Relaxed structures: Co3NiSi8

A uniaxial stress strained Co3NiSi8 along [11-20]. Positive strain is tensile. Indices refer to the conventional cell of the ordered crystal (R-3m). On the cubic axes of the simpler crystal in which Co and Ni aren't told apart, [11-20] is of the type <110>. The atoms and the rest of the lattice relaxed, so that the only stress is the imposed one.

Co3NiSi8 (R-3m), -1% uniaxial strain along [11-20], relaxed in PBE (VASP):
{"group": "C2/m", "cell": {"a": 6.6, "b": 3.756, "c": 12.627, "beta": 99.7}, "sites": [["Co", "2a", 0, 0, 0], ["Co", "4i", 0.25, 0.5, 0.2509], ["Ni", "2d", 0, 0.5, 0.5], ["Si", "4i", 0.0606, 0, 0.1854], ["Si", "4i", 0.0631, 0.5, 0.6915], ["Si", "4i", 0.1888, 0.5, 0.063], ["Si", "4i", 0.1898, 0, 0.5658]]}

Co3NiSi8 (R-3m), -0.5% uniaxial strain along [11-20], relaxed in PBE (VASP):
{"group": "C2/m", "cell": {"a": 6.585, "b": 3.775, "c": 12.619, "beta": 99.85}, "sites": [["Co", "2a", 0, 0, 0], ["Co", "4i", 0.2499, 0, 0.7491], ["Ni", "2d", 0, 0.5, 0.5], ["Si", "4i", 0.0613, 0, 0.1855], ["Si", "4i", 0.0635, 0.5, 0.6917], ["Si", "4i", 0.1881, 0.5, 0.0628], ["Si", "4i", 0.1891, 0, 0.5657]]}

Co3NiSi8 (R-3m), +0.5% uniaxial strain along [11-20], relaxed in PBE (VASP):
{"group": "C2/m", "cell": {"a": 6.558, "b": 3.813, "c": 12.604, "beta": 100.15}, "sites": [["Co", "2a", 0, 0, 0], ["Co", "4i", 0.2496, 0, 0.7492], ["Ni", "2d", 0, 0.5, 0.5], ["Si", "4i", 0.0625, 0, 0.1859], ["Si", "4i", 0.0644, 0.5, 0.6921], ["Si", "4i", 0.187, 0.5, 0.0624], ["Si", "4i", 0.1879, 0, 0.5654]]}

Co3NiSi8 (R-3m), +1% uniaxial strain along [11-20], relaxed in PBE (VASP):
{"group": "C2/m", "cell": {"a": 6.545, "b": 3.832, "c": 12.597, "beta": 100.3}, "sites": [["Co", "2a", 0, 0, 0], ["Co", "4i", 0.2494, 0, 0.7492], ["Ni", "2d", 0, 0.5, 0.5], ["Si", "4i", 0.063, 0, 0.186], ["Si", "4i", 0.0648, 0.5, 0.6923], ["Si", "4i", 0.1865, 0.5, 0.0622], ["Si", "4i", 0.1874, 0, 0.5652]]}

Co3NiSi8 (R-3m), +1% uniaxial strain along [11-20], other dimensions held, relaxed in PBE (VASP):
{"group": "C2/m", "cell": {"a": 6.571, "b": 3.832, "c": 12.611, "beta": 100.0}, "sites": [["Co", "2a", 0, 0, 0], ["Co", "4i", 0.2496, 0, 0.7492], ["Ni", "2d", 0, 0.5, 0.5], ["Si", "4i", 0.0629, 0, 0.186], ["Si", "4i", 0.065, 0.5, 0.6923], ["Si", "4i", 0.1865, 0.5, 0.0622], ["Si", "4i", 0.1875, 0, 0.5653]]}
